Relaxed structures from a DFT study of K on Si's site in GeSi (F-43m)

They can include metastable forms and reference structures, such as a clean host or a free molecule. Learned potentials proposed many of the starting structures, and made any amorphous part.

A periodic cell (Ge64KSi63, atomic moments summing to 0.5 μB), relaxed in r2SCAN:
128
Lattice="-11.0936 0 11.0936 0 11.0936 11.0936 -11.0936 11.0936 0" pbc="T T T"
Ge -5.543 5.546 0.001
Ge -5.553 2.782 2.774
Ge -8.322 5.561 2.772
Ge -11.1 8.325 2.784
Ge -0.525 3.17 3.298
Si -9.674 9.743 4.098
Si -4.172 4.181 4.156
Si -6.938 6.955 4.156
Si -12.553 12.367 4.234
Ge -5.547 0.004 5.549
Ge -8.32 2.782 5.541
Ge -5.549 5.566 5.545
Ge -8.325 8.368 5.513
Ge -8.313 13.829 5.533
Ge -2.791 2.798 5.567
Ge -11.094 5.548 5.55
Ge -11.059 11.05 5.567
Si -6.94 4.184 6.922
Si -9.717 6.997 6.884
Si -4.16 6.959 6.932
Si -12.487 9.698 6.944
Si -6.931 9.737 6.911
Si -15.256 12.488 6.936
Si -9.716 12.487 6.939
Si -12.476 15.276 6.947
Ge -5.535 2.8 8.309
Ge -8.309 5.645 8.251
Ge -2.77 5.572 8.323
Ge -11.094 8.319 8.331
Ge -5.537 8.365 8.309
Ge -13.868 11.097 8.323
Ge -8.317 11.1 8.318
Ge -11.095 13.874 8.326
Si -9.689 4.231 9.597
Si -17.961 12.364 9.642
Si -12.477 6.915 9.71
Si -6.923 6.98 9.696
Si -15.246 9.697 9.704
Si -9.708 9.721 9.704
Si -4.138 9.738 9.704
Si -12.481 12.488 9.707
Si -6.932 12.489 9.706
Si -15.24 15.277 9.71
Si -9.71 15.265 9.71
Si -12.473 18.051 9.714
Ge -7.766 3.205 10.535
Ge -11.074 5.538 11.111
Ge -5.477 5.643 11.08
Ge -19.404 8.325 11.088
Ge -13.856 8.317 11.094
Ge -8.319 8.339 11.094
Ge -2.736 8.371 11.098
Ge -16.622 11.05 11.132
Ge -11.093 11.1 11.095
Ge -5.545 11.1 11.092
Ge -2.759 13.832 11.089
Ge -13.861 13.875 11.092
Ge -8.32 13.872 11.092
Ge -11.09 16.654 11.097
Ge -22.019 11.172 11.26
Si -12.579 4.222 12.495
Si -15.297 6.989 12.472
Si -9.707 6.953 12.479
Si -18.089 9.741 12.515
Si -12.483 9.72 12.479
Si -6.932 9.721 12.483
Si -15.248 12.488 12.472
Si -9.708 12.492 12.48
Si -4.167 12.488 12.488
K -20.783 13.688 12.459
Si -17.92 15.32 12.461
Si -12.477 15.266 12.478
Si -6.938 15.266 12.482
Si -9.707 18.046 12.481
Si -15.204 18.091 12.49
Si -12.417 20.837 12.456
Ge -19.591 11.179 13.691
Ge -8.341 5.533 13.845
Ge -2.795 11.052 13.835
Ge -13.928 5.634 13.88
Ge -11.093 8.338 13.867
Ge -5.557 8.318 13.868
Ge -16.673 8.363 13.86
Ge -13.869 11.1 13.87
Ge -8.322 11.102 13.867
Ge -16.655 13.831 13.871
Ge -11.095 13.873 13.867
Ge -13.871 16.641 13.867
Si -18.108 12.406 15.171
Si -15.264 15.246 15.242
Si -9.707 15.266 15.25
Si -18.033 18.007 15.247
Si -12.489 6.976 15.262
Si -15.275 9.735 15.254
Si -9.705 9.72 15.257
Si -12.481 12.49 15.254
Si -6.933 12.489 15.255
Si -12.48 18.023 15.253
Si -15.266 20.791 15.26
Si -20.816 15.312 15.354
Ge -8.319 8.316 16.63
Ge -13.876 8.363 16.648
Ge -16.658 11.143 16.619
Ge -11.096 11.1 16.643
Ge -13.868 13.872 16.643
Ge -16.642 16.627 16.638
Ge -13.868 19.404 16.641
Ge -11.107 5.634 16.702
Si -12.482 9.736 18.048
Si -15.253 12.486 18.026
Si -9.699 12.487 18.021
Si -18.038 15.246 18.016
Si -12.468 15.246 18.037
Si -15.254 18.02 18.028
Si -18.023 20.79 18.017
Si -20.791 18.084 18.072
Ge -11.088 8.366 19.447
Ge -13.847 11.145 19.431
Ge -8.354 11.051 19.394
Ge -11.096 13.833 19.428
Ge -16.637 13.872 19.411
Ge -19.414 16.64 19.41
Ge -13.865 16.626 19.415
Ge -16.642 19.403 19.414
Si -15.244 15.246 20.812
Si -18.029 18.021 20.802
Si -12.4 12.411 20.88
Si -20.827 20.833 20.861

A periodic cell (Ge64KSi63, charge -1), relaxed in r2SCAN:
128
Lattice="-11.0936 0 11.0936 0 11.0936 11.0936 -11.0936 11.0936 0" pbc="T T T"
Ge -5.548 2.776 2.775
Ge -8.324 5.557 2.772
Ge -11.09 8.349 2.768
Ge -5.579 8.351 2.771
Ge -0.546 3.202 3.323
Si -9.644 9.748 4.09
Si -4.158 4.166 4.156
Si -6.932 6.939 4.162
Si -12.541 12.365 4.221
Ge -8.32 2.778 5.545
Ge -5.549 5.546 5.546
Ge -11.095 5.561 5.543
Ge -8.322 8.362 5.51
Ge -8.301 13.831 5.538
Ge -2.782 2.775 5.555
Ge -11.057 11.043 5.554
Ge -16.638 11.097 5.552
Si -6.937 4.165 6.936
Si -4.16 6.937 6.931
Si -9.712 6.995 6.88
Si -12.484 9.699 6.942
Si -6.924 9.717 6.917
Si -15.254 12.486 6.934
Si -9.714 12.479 6.934
Si -12.477 15.261 6.931
Ge -2.773 5.548 8.321
Ge -8.325 5.628 8.25
Ge -11.098 8.317 8.326
Ge -5.543 8.34 8.316
Ge -13.872 11.097 8.318
Ge -8.317 11.094 8.314
Ge -16.642 13.862 8.322
Ge -11.098 13.87 8.321
Si -9.701 4.22 9.601
Si -12.483 6.918 9.707
Si -6.926 6.948 9.698
Si -15.25 9.701 9.705
Si -9.709 9.71 9.703
Si -4.144 9.72 9.697
Si -17.986 12.363 9.666
Si -12.484 12.481 9.705
Si -6.934 12.482 9.705
Si -15.257 15.261 9.709
Si -9.712 15.261 9.705
Si -12.484 18.036 9.705
Ge -7.708 3.282 10.479
Ge -11.088 5.535 11.101
Ge -16.645 5.558 11.093
Ge -5.478 5.631 11.098
Ge -19.421 8.349 11.099
Ge -13.865 8.319 11.09
Ge -8.317 8.328 11.09
Ge -2.735 8.367 11.095
Ge -16.639 11.044 11.136
Ge -11.093 11.098 11.095
Ge -5.543 11.095 11.089
Ge -2.764 13.832 11.075
Ge -13.867 13.873 11.09
Ge -8.319 13.876 11.091
Ge -11.095 16.652 11.095
Ge -22.037 11.231 11.241
K -20.757 13.695 12.445
Si -12.409 20.846 12.418
Si -12.574 4.205 12.491
Si -9.708 6.941 12.479
Si -15.299 6.984 12.475
Si -18.093 9.741 12.546
Si -12.485 9.711 12.478
Si -6.93 9.711 12.481
Si -15.254 12.481 12.472
Si -9.707 12.49 12.48
Si -4.161 12.479 12.485
Si -17.921 15.314 12.471
Si -12.482 15.262 12.477
Si -6.934 15.259 12.484
Si -9.708 18.041 12.48
Si -15.2 18.092 12.483
Ge -19.56 11.225 13.717
Ge -13.875 22.139 13.83
Ge -8.33 5.536 13.858
Ge -13.924 5.618 13.866
Ge -11.097 8.329 13.869
Ge -5.553 8.318 13.872
Ge -13.874 11.096 13.869
Ge -8.321 11.099 13.866
Ge -16.65 13.835 13.885
Ge -11.098 13.875 13.869
Ge -13.866 16.656 13.866
Si -18.075 12.402 15.203
Si -15.255 15.251 15.239
Si -12.47 18.038 15.242
Si -12.486 6.949 15.26
Si -15.269 9.714 15.259
Si -9.706 9.712 15.257
Si -12.484 12.483 15.254
Si -6.932 12.482 15.257
Si -20.808 15.301 15.349
Si -9.706 15.26 15.254
Si -18.028 18.01 15.254
Si -15.262 20.793 15.258
Ge -13.87 8.341 16.644
Ge -8.317 8.319 16.636
Ge -16.641 11.126 16.637
Ge -11.099 11.097 16.644
Ge -13.869 13.877 16.64
Ge -16.639 16.626 16.642
Ge -13.868 19.408 16.64
Ge -11.091 5.62 16.698
Si -12.487 9.717 18.043
Si -15.255 12.489 18.024
Si -9.702 12.48 18.026
Si -18.04 15.248 18.026
Si -12.468 15.25 18.027
Si -15.256 18.022 18.027
Si -18.027 20.795 18.022
Si -20.795 18.08 18.072
Ge -11.092 8.355 19.446
Ge -13.866 11.131 19.413
Ge -11.113 13.834 19.422
Ge -16.64 13.874 19.414
Ge -13.87 16.626 19.412
Ge -19.415 16.652 19.417
Ge -16.644 19.409 19.415
Ge -19.456 22.139 19.411
Si -12.431 12.402 20.847
Si -15.253 15.248 20.814
Si -18.04 18.039 20.812
Si -20.867 20.839 20.867

A periodic cell (Ge64KSi63, charge +1), relaxed in r2SCAN:
128
Lattice="-11.0936 0 11.0936 0 11.0936 11.0936 -11.0936 11.0936 0" pbc="T T T"
Ge -10.978 11.067 0.113
Ge -8.439 11.065 2.651
Ge -5.554 2.785 2.774
Ge -8.323 5.554 2.771
Ge -0.567 3.227 3.332
Si -9.719 9.709 4.124
Si -4.174 4.181 4.156
Si -6.942 6.952 4.15
Si -12.562 12.386 4.234
Ge -8.319 2.785 5.539
Ge -5.551 5.572 5.541
Ge -8.319 8.353 5.523
Ge -8.335 13.852 5.534
Ge -2.803 2.801 5.57
Ge -11.08 11.063 5.567
Si -6.935 4.18 6.918
Si -9.726 6.984 6.886
Si -4.165 6.962 6.929
Si -12.494 9.694 6.939
Si -6.943 9.742 6.911
Si -15.256 12.474 6.927
Si -9.723 12.488 6.936
Si -12.484 15.275 6.939
Ge -5.517 2.801 8.285
Ge -8.299 5.64 8.253
Ge -2.774 5.575 8.316
Ge -11.1 8.322 8.325
Ge -5.539 8.372 8.301
Ge -13.87 11.098 8.316
Ge -8.327 11.109 8.316
Ge -11.103 13.88 8.322
Si -9.695 4.237 9.609
Si -17.95 12.389 9.621
Si -12.485 6.921 9.703
Si -6.922 6.986 9.688
Si -15.247 9.695 9.69
Si -9.716 9.721 9.699
Si -4.146 9.739 9.707
Si -12.486 12.486 9.7
Si -6.939 12.491 9.704
Si -15.244 15.275 9.701
Si -9.712 15.262 9.704
Si -12.477 18.048 9.709
Ge -7.786 3.2 10.55
Ge -11.081 5.554 11.107
Ge -5.488 5.638 11.065
Ge -13.864 8.323 11.087
Ge -8.321 8.347 11.085
Ge -2.758 8.353 11.087
Ge -16.619 11.065 11.105
Ge -11.096 11.106 11.091
Ge -5.552 11.107 11.09
Ge -13.865 13.879 11.085
Ge -8.324 13.877 11.09
Ge -2.771 13.853 11.098
Ge -11.098 16.648 11.089
Ge -5.546 16.638 11.09
Ge -8.311 19.388 11.075
Si -12.584 4.242 12.494
Si -15.303 6.987 12.46
Si -9.711 6.967 12.476
Si -18.062 9.709 12.467
Si -12.488 9.721 12.471
Si -6.935 9.721 12.481
Si -15.251 12.488 12.463
Si -9.71 12.493 12.477
Si -4.172 12.487 12.486
K -20.819 13.611 12.489
Si -17.938 15.33 12.458
Si -12.483 15.262 12.475
Si -6.938 15.261 12.479
Si -9.71 18.028 12.476
Si -15.217 18.078 12.49
Si -12.452 20.804 12.483
Ge -8.343 5.554 13.845
Ge -2.802 11.065 13.845
Ge -13.938 5.644 13.885
Ge -11.103 8.346 13.867
Ge -5.561 8.323 13.865
Ge -16.664 8.354 13.866
Ge -13.871 11.107 13.86
Ge -8.324 11.108 13.864
Ge -16.653 13.852 13.852
Ge -11.098 13.877 13.864
Ge -13.879 16.638 13.861
Ge -11.112 19.388 13.876
Si -15.276 9.741 15.244
Si -18.119 12.461 15.161
Si -12.484 12.49 15.247
Si -15.267 15.247 15.242
Si -9.708 15.261 15.248
Si -18.032 18.014 15.249
Si -12.499 6.983 15.264
Si -9.706 9.72 15.252
Si -6.934 12.488 15.252
Si -20.823 15.335 15.347
Si -12.493 18.006 15.256
Si -15.267 20.788 15.259
Ge -8.321 8.324 16.627
Ge -13.885 8.37 16.648
Ge -16.671 11.132 16.609
Ge -11.098 11.106 16.634
Ge -5.551 11.097 16.634
Ge -13.87 13.875 16.634
Ge -16.647 16.628 16.635
Ge -11.097 16.638 16.641
Ge -13.873 19.402 16.637
Ge -11.119 5.642 16.702
Si -12.479 9.738 18.041
Si -15.256 12.5 18.023
Si -9.701 12.487 18.015
Si -18.04 15.247 18.014
Si -12.478 15.248 18.03
Si -15.259 18.017 18.022
Si -18.019 20.789 18.012
Si -20.788 18.081 18.066
Ge -11.098 8.354 19.43
Ge -13.842 11.132 19.437
Ge -8.341 11.066 19.384
Ge -16.647 13.875 19.41
Ge -11.089 13.852 19.416
Ge -19.419 16.639 19.402
Ge -13.871 16.63 19.41
Ge -16.644 19.402 19.408
Si -15.251 15.248 20.802
Si -18.024 18.006 20.788
Si -20.797 20.805 20.828
Si -12.395 12.462 20.886

A periodic cell (Ge64KSi63, charge -2, atomic moments summing to 0.5 μB), relaxed in r2SCAN:
128
Lattice="-11.0936 0 11.0936 0 11.0936 11.0936 -11.0936 11.0936 0" pbc="T T T"
Ge -5.545 2.773 2.776
Ge -11.088 8.35 2.764
Ge -5.588 8.351 2.769
Ge -0.658 3.383 3.429
Si -9.637 9.745 4.088
Si -4.143 4.152 4.155
Si -6.929 6.929 4.164
Si -12.499 12.395 4.178
Ge -8.318 2.773 5.547
Ge -5.546 5.528 5.543
Ge -11.097 5.559 5.541
Ge -8.324 8.351 5.507
Ge -11.058 11.049 5.531
Ge -13.867 13.828 5.542
Ge -16.637 11.092 5.551
Si -6.935 4.154 6.945
Si -4.16 6.925 6.93
Si -9.711 6.987 6.881
Si -12.48 9.709 6.929
Si -6.927 9.704 6.921
Si -15.257 12.478 6.933
Si -9.713 12.479 6.922
Si -12.48 15.246 6.912
Ge -8.34 5.605 8.26
Ge -11.101 8.324 8.312
Ge -5.549 8.32 8.32
Ge -13.877 11.092 8.313
Ge -8.32 11.094 8.309
Ge -16.645 13.831 8.32
Ge -11.101 13.867 8.314
Ge -13.868 16.622 8.315
Ge -11.092 19.449 8.357
Si -9.731 4.214 9.616
Si -12.486 6.934 9.7
Si -6.933 6.925 9.704
Si -15.257 9.708 9.705
Si -9.708 9.706 9.699
Si -4.151 9.707 9.696
Si -18.006 12.389 9.682
Si -12.485 12.476 9.701
Si -6.933 12.481 9.7
Si -15.269 15.248 9.704
Si -9.713 15.254 9.7
Si -12.488 18.026 9.697
Ge -7.707 3.34 10.476
Ge -16.647 5.56 11.092
Ge -11.104 5.551 11.088
Ge -19.423 8.35 11.1
Ge -13.877 8.323 11.087
Ge -8.318 8.322 11.088
Ge -2.736 8.355 11.093
Ge -16.654 11.048 11.133
Ge -11.096 11.092 11.092
Ge -5.541 11.097 11.087
Ge -13.872 13.867 11.087
Ge -8.32 13.872 11.089
Ge -11.096 16.645 11.09
Ge -16.583 16.699 11.11
Ge -22.039 11.236 11.24
Si -12.41 20.841 12.407
Si -12.573 4.213 12.462
Si -9.71 6.937 12.478
Si -15.308 6.989 12.475
Si -12.488 9.705 12.479
Si -6.928 9.707 12.477
Si -15.262 12.479 12.473
Si -9.708 12.484 12.478
Si -4.153 12.479 12.482
K -20.817 13.691 12.499
Si -17.938 15.307 12.5
Si -12.486 15.255 12.474
Si -6.931 15.254 12.482
Si -9.71 18.036 12.477
Si -15.204 18.083 12.479
Si -18.099 9.745 12.552
Ge -19.563 11.232 13.717
Ge -13.93 5.608 13.843
Ge -13.853 22.146 13.828
Ge -11.101 8.321 13.871
Ge -13.879 11.093 13.868
Ge -8.322 11.091 13.865
Ge -16.655 13.829 13.896
Ge -11.099 13.871 13.868
Ge -19.411 16.645 13.873
Ge -8.324 16.645 13.863
Ge -13.866 16.653 13.864
Ge -16.637 19.417 13.871
Si -18.07 12.386 15.212
Si -15.258 15.249 15.24
Si -12.47 18.038 15.238
Si -15.252 20.804 15.247
Si -12.483 6.921 15.253
Si -15.267 9.704 15.26
Si -9.71 9.707 15.258
Si -12.488 12.48 15.255
Si -6.931 12.476 15.254
Si -20.785 15.308 15.343
Si -9.706 15.255 15.255
Si -18.023 18.026 15.258
Ge -13.864 8.32 16.635
Ge -16.639 11.112 16.643
Ge -11.1 11.095 16.647
Ge -19.386 13.834 16.625
Ge -13.872 13.878 16.642
Ge -16.641 16.63 16.643
Ge -19.411 19.417 16.645
Ge -13.867 19.413 16.635
Ge -22.167 16.703 16.7
Si -12.49 9.707 18.037
Si -15.257 12.484 18.025
Si -9.705 12.48 18.031
Si -18.042 15.248 18.025
Si -12.471 15.25 18.027
Si -15.256 18.027 18.026
Si -18.032 20.803 18.026
Si -20.8 18.084 18.078
Ge -13.874 11.117 19.408
Ge -11.127 13.83 19.425
Ge -16.64 13.878 19.411
Ge -13.872 16.631 19.411
Ge -19.416 16.653 19.416
Ge -16.648 19.411 19.415
Ge -19.458 22.144 19.425
Si -12.442 12.387 20.84
Si -15.255 15.249 20.811
Si -18.044 18.037 20.812
Si -20.875 20.84 20.87
Ge -13.856 13.834 22.155

A periodic cell (Ge64KSi63, atomic moments summing to 0.5 μB), relaxed in r2SCAN:
128
Lattice="-11.0936 0 11.0936 0 11.0936 11.0936 -11.0936 11.0936 0" pbc="T T T"
Ge -5.549 2.783 2.776
Ge -8.321 5.559 2.772
Ge -11.098 8.325 2.779
Ge -0.558 3.22 3.334
Si -9.68 9.729 4.113
Si -4.164 4.176 4.157
Si -6.935 6.95 4.157
Si -12.55 12.378 4.23
Ge -5.544 0.006 5.549
Ge -8.317 2.784 5.543
Ge -11.093 5.555 5.548
Ge -5.548 5.563 5.543
Ge -8.319 8.358 5.52
Ge -8.317 13.846 5.537
Ge -2.79 2.791 5.564
Ge -11.067 11.057 5.562
Si -6.933 4.176 6.927
Si -9.716 6.99 6.888
Si -4.159 6.951 6.932
Si -12.486 9.699 6.941
Si -6.931 9.73 6.915
Si -15.252 12.483 6.933
Si -9.714 12.485 6.937
Si -12.476 15.27 6.938
Ge -5.528 2.79 8.303
Ge -8.308 5.635 8.256
Ge -2.77 5.564 8.32
Ge -11.098 8.321 8.328
Ge -5.536 8.359 8.31
Ge -13.868 11.099 8.318
Ge -8.319 11.102 8.317
Ge -11.095 13.877 8.323
Si -9.693 4.229 9.609
Si -17.961 12.379 9.64
Si -12.48 6.919 9.708
Si -6.92 6.97 9.694
Si -15.246 9.701 9.699
Si -9.71 9.717 9.703
Si -4.141 9.732 9.703
Si -12.483 12.486 9.704
Si -6.934 12.488 9.707
Si -15.246 15.27 9.707
Si -9.709 15.264 9.708
Si -12.477 18.044 9.71
Ge -7.763 3.221 10.537
Ge -11.081 5.545 11.108
Ge -16.639 5.553 11.094
Ge -5.482 5.635 11.082
Ge -19.408 8.324 11.089
Ge -13.861 8.323 11.089
Ge -8.316 8.339 11.089
Ge -2.746 8.36 11.093
Ge -16.625 11.058 11.122
Ge -11.094 11.104 11.094
Ge -5.544 11.102 11.092
Ge -2.764 13.845 11.091
Ge -13.864 13.877 11.091
Ge -8.319 13.878 11.092
Ge -11.093 16.654 11.095
Ge -22.054 11.141 11.223
Si -12.578 4.227 12.497
Si -15.298 6.989 12.469
Si -9.707 6.955 12.479
Si -18.074 9.728 12.507
Si -12.483 9.716 12.477
Si -6.93 9.717 12.484
Si -15.249 12.485 12.471
Si -9.707 12.492 12.48
Si -4.164 12.484 12.488
K -20.802 13.644 12.479
Si -17.93 15.323 12.466
Si -12.48 15.264 12.478
Si -6.934 15.263 12.482
Si -9.706 18.039 12.48
Si -15.207 18.084 12.489
Si -12.432 20.822 12.454
Ge -19.544 11.143 13.735
Ge -2.788 11.057 13.84
Ge -8.334 5.545 13.854
Ge -13.929 5.634 13.876
Ge -11.097 8.337 13.871
Ge -5.553 8.322 13.871
Ge -16.666 8.356 13.866
Ge -13.869 11.101 13.868
Ge -8.32 11.105 13.867
Ge -16.649 13.846 13.868
Ge -11.095 13.877 13.868
Ge -13.869 16.649 13.866
Si -18.093 12.436 15.185
Si -15.259 15.251 15.242
Si -12.491 6.966 15.265
Si -15.27 9.728 15.254
Si -9.703 9.717 15.256
Si -12.48 12.488 15.253
Si -6.93 12.486 15.257
Si -9.705 15.264 15.252
Si -18.028 18.014 15.253
Si -12.479 18.025 15.251
Si -15.261 20.793 15.26
Si -20.815 15.322 15.351
Ge -8.316 8.323 16.634
Ge -13.874 8.357 16.648
Ge -16.654 11.132 16.625
Ge -11.096 11.101 16.642
Ge -13.866 13.878 16.638
Ge -16.641 16.63 16.641
Ge -13.868 19.407 16.64
Ge -11.101 5.634 16.703
Si -12.481 9.729 18.045
Si -15.253 12.498 18.026
Si -9.698 12.485 18.021
Si -18.037 15.249 18.022
Si -12.47 15.251 18.031
Si -15.254 18.023 18.027
Si -18.02 20.795 18.019
Si -20.789 18.083 18.071
Ge -11.092 8.356 19.44
Ge -13.85 11.136 19.427
Ge -8.348 11.058 19.399
Ge -11.096 13.846 19.42
Ge -16.642 13.877 19.415
Ge -19.414 16.647 19.412
Ge -13.868 16.63 19.413
Ge -16.642 19.407 19.414
Si -15.248 15.25 20.811
Si -18.03 18.024 20.802
Si -20.826 20.82 20.847
Si -12.409 12.437 20.869

A periodic cell (Ge27KSi26, charge -1), relaxed in r2SCAN:
54
Lattice="-8.3202 0 8.3202 0 8.3202 8.3202 -8.3202 8.3202 0" pbc="T T T"
Ge -5.49 2.79 2.799
Ge -8.255 5.567 2.817
Ge -10.986 8.347 2.782
Ge -0.112 3.2 3.175
Si -6.799 7.01 4.105
Si -4.12 4.191 4.194
Si -9.631 9.746 4.237
Ge -8.255 2.783 5.587
Ge -10.995 5.557 5.575
Ge -5.565 5.55 5.555
Ge -8.211 8.314 5.558
Ge -13.727 8.383 5.574
Ge -11.056 11.129 5.606
Ge -0.013 5.691 5.682
Si -4.131 6.923 6.919
Si -6.805 4.097 7.018
Si -9.612 6.954 6.965
Si -6.871 9.737 6.961
Si -12.426 9.777 7.029
Si -9.682 12.514 7.001
Ge -0.652 7.551 7.56
Ge -11.017 2.768 8.338
Ge -8.22 5.539 8.335
Ge -11.031 8.322 8.342
Ge -5.483 8.321 8.332
Ge -13.763 5.562 8.37
Ge -8.268 11.109 8.352
Ge -11.189 13.783 8.38
Ge -13.943 10.909 8.496
K -16.488 9.55 9.491
Si -9.675 4.239 9.736
Si -6.871 6.953 9.74
Si -9.666 9.731 9.736
Si -4.101 9.718 9.73
Si -12.548 12.394 9.731
Si -6.876 12.508 9.729
Si -9.748 15.118 9.71
Si -12.468 7.035 9.771
Ge -14.014 8.505 10.854
Ge -11.102 5.597 11.097
Ge -8.265 8.341 11.112
Ge -11.074 11.098 11.126
Ge -13.777 13.909 11.129
Si -12.571 9.686 12.359
Si -9.697 6.979 12.479
Si -6.869 9.716 12.514
Si -9.641 12.471 12.495
Si -12.365 15.294 12.513
Si -15.116 12.624 12.623
Ge -11.195 8.362 13.756
Ge -13.785 11.096 13.894
Si -9.769 9.692 15.113
Si -12.395 12.5 15.286
Si -15.063 15.327 15.307

A periodic cell (Ge27KSi26, charge -1), relaxed in r2SCAN:
54
Lattice="-8.3202 0 8.3202 0 8.3202 8.3202 -8.3202 8.3202 0" pbc="T T T"
Ge -0.383 3.191 2.89
Ge -4.755 7.558 3.436
Si -4.196 4.203 4.108
Si -9.748 9.728 4.061
Si -6.922 6.833 4.161
Ge -8.305 8.348 5.434
Ge -2.797 2.809 5.475
Ge -5.586 5.494 5.593
Si -9.719 6.977 6.811
Si -4.126 6.925 6.881
Si -6.929 9.719 6.866
Si -12.536 9.771 6.854
Si -9.71 12.503 6.874
Si -6.936 4.102 6.953
Ge -8.33 5.587 8.212
Ge -5.532 8.319 8.245
Ge -11.093 8.382 8.178
Ge -13.971 10.978 8.32
Ge -8.315 11.112 8.253
Ge -11.078 13.865 8.307
Ge -16.387 8.472 8.488
Si -9.809 4.285 9.545
Si -12.503 7.013 9.522
Si -6.944 6.952 9.63
Si -9.709 9.72 9.633
Si -4.163 9.736 9.634
Si -12.524 12.432 9.581
Si -6.927 12.511 9.642
Si -9.647 15.309 9.569
K -14.923 9.626 10.863
Ge -5.541 5.542 10.984
Ge -8.315 8.337 11.03
Ge -2.77 8.306 10.97
Ge -11.098 11.107 11.027
Ge -5.552 11.107 11.032
Ge -8.341 13.883 11.021
Ge -11.184 5.674 11.062
Si -6.938 9.73 12.43
Si -9.692 12.473 12.412
Si -15.26 12.555 12.443
Si -12.493 15.272 12.382
Si -9.689 6.969 12.45
Si -12.306 9.696 12.545
Ge -5.551 8.321 13.8
Ge -13.852 11.09 13.79
Ge -8.33 11.088 13.843
Ge -11.099 13.875 13.762
Ge -8.297 5.601 13.862
Ge -10.951 8.354 13.956
Si -12.484 12.501 15.17
Si -15.295 15.35 15.238
Si -9.549 9.666 15.347
Ge -11.088 11.083 16.544
Ge -13.885 13.89 16.535

A periodic cell (Ge27KSi26, charge -1), relaxed in r2SCAN:
54
Lattice="-8.3202 0 8.3202 0 8.3202 8.3202 -8.3202 8.3202 0" pbc="T T T"
K -7.158 8.662 1.58
Ge -2.757 0.049 2.759
Ge -5.54 2.824 2.785
Ge -4.863 7.615 3.43
Si -9.664 9.765 4.106
Si -4.175 4.243 4.169
Si -6.957 6.844 4.254
Ge -5.495 0.073 5.54
Ge -2.757 2.853 5.528
Ge -11.091 5.573 5.526
Ge -8.316 8.363 5.516
Ge -8.303 2.816 5.587
Ge -5.574 5.52 5.658
Si -9.713 6.995 6.893
Si -4.15 7.022 6.902
Si -6.946 9.762 6.919
Si -9.726 12.576 6.936
Si -6.929 4.144 7.044
Si -12.509 9.816 6.957
Ge -0.681 7.606 7.611
Ge -11.074 2.818 8.333
Ge -2.9 5.527 8.334
Ge -8.335 5.61 8.304
Ge -11.094 8.385 8.26
Ge -5.55 8.372 8.308
Ge -8.349 11.146 8.296
Ge -14.009 11.006 8.461
Si -12.463 6.962 9.591
Si -9.722 4.255 9.689
Si -6.938 6.993 9.698
Si -9.728 9.762 9.691
Si -4.161 9.761 9.704
Si -12.599 12.47 9.693
Si -6.938 12.503 9.695
Si -9.818 15.172 9.722
Ge -8.349 2.995 11.102
Ge -5.54 5.616 11.093
Ge -11.123 5.657 11.107
Ge -8.315 8.39 11.073
Ge -11.14 11.14 11.068
Ge -8.349 13.848 11.108
Si -12.534 9.778 12.43
Si -9.729 7.067 12.48
Si -6.93 9.76 12.488
Si -9.723 12.461 12.488
Si -15.251 12.579 12.471
Si -12.454 15.323 12.475
Ge -13.899 11.139 13.827
Ge -8.347 5.658 13.869
Ge -11.102 8.503 13.855
Si -12.462 12.472 15.216
Si -15.156 15.287 15.215
Si -9.675 9.78 15.291
Ge -13.846 13.842 16.599
